Orthorhombic Mn5Co from first principles

Mn5Co was built from Fe5Co (P2/m) by replacing Fe by Mn.

How was it computed?
Structure relaxed by PBEsol in the program VASP. Also run on that structure: r2SCAN (VASP) and rMS-RPBEl (VASP).

Computing times, on virtual CPUs of a shared Intel Xeon server
Method | k-points | One run
PBEsol (VASP) | 16×10×6 | 80 s on 6 CPUs
r2SCAN (VASP) | 16×10×6 | 7.9 min on 4 CPUs
rMS-RPBEl (VASP) | 16×10×6 | 7.2 min on 4 CPUs
RPA@PBEsol (VASP) | n/a | 63 min on 16 CPUs
One run is the wall time to compute the 6-atom cell from scratch, at fixed geometry with those k-points, plus any analysis of its bands, orbitals and charges, which differs between methods. The RPA's time for a cell covers about twenty starts of its program, on the primitive cell and several k-meshes, which count as one run.

The properties listed below are for a state with no moment on Co or Mn. The formation energy's elemental references include antiferromagnetic fcc Mn. rMS-RPBEl is a regularised meta-GGA “made simple”, meant for molecules on metals. The density of states is a broadened average over interpolated bands, and can be 20% or more from the value at the Fermi level itself.

Where are the atoms?
The crystal is orthorhombic, Pmmm (No. 47), with a = 2.415 Å, b = 3.839 Å, c = 6.664 Å. Its sites are Mn 1a (0, 0, 0), 2s (1/2, 0, 0.333), 2t (1/2, 1/2, 0.167); Co 1g (0, 1/2, 1/2).

What is known of its stability?
The RPA's numerical error is about 5 meV per atom in a crystal with a clear gap and 15 in one without (40 in a magnetic metal), or at times three times that, so it doesn't resolve smaller differences. Its formation energies count from magnetic elements whose own energies can be 0.1 to 0.2 eV per atom off. In RPA@PBEsol (VASP), at the PBEsol geometry and so with some strain energy, this crystal's formation energy from the elements is 0.140 eV/atom.

What does the calculation predict?
Property | Method and value
Formation energy (eV/atom) | PBEsol gives 0.019
Volume per atom (Å³) | PBEsol gives 10.30
Density of states at E_F (states/eV per atom) | PBEsol gives 1.02, r2SCAN gives 0.92, rMS-RPBEl gives 0.90

It has no band gap in PBEsol, and the states at the Fermi level are mainly Mn d. The force field MEAM disagrees on the volume per atom, giving 12.17 Å³. The machine-learned potential SevenNet-0 has no result, as it relaxes the crystal to another structure.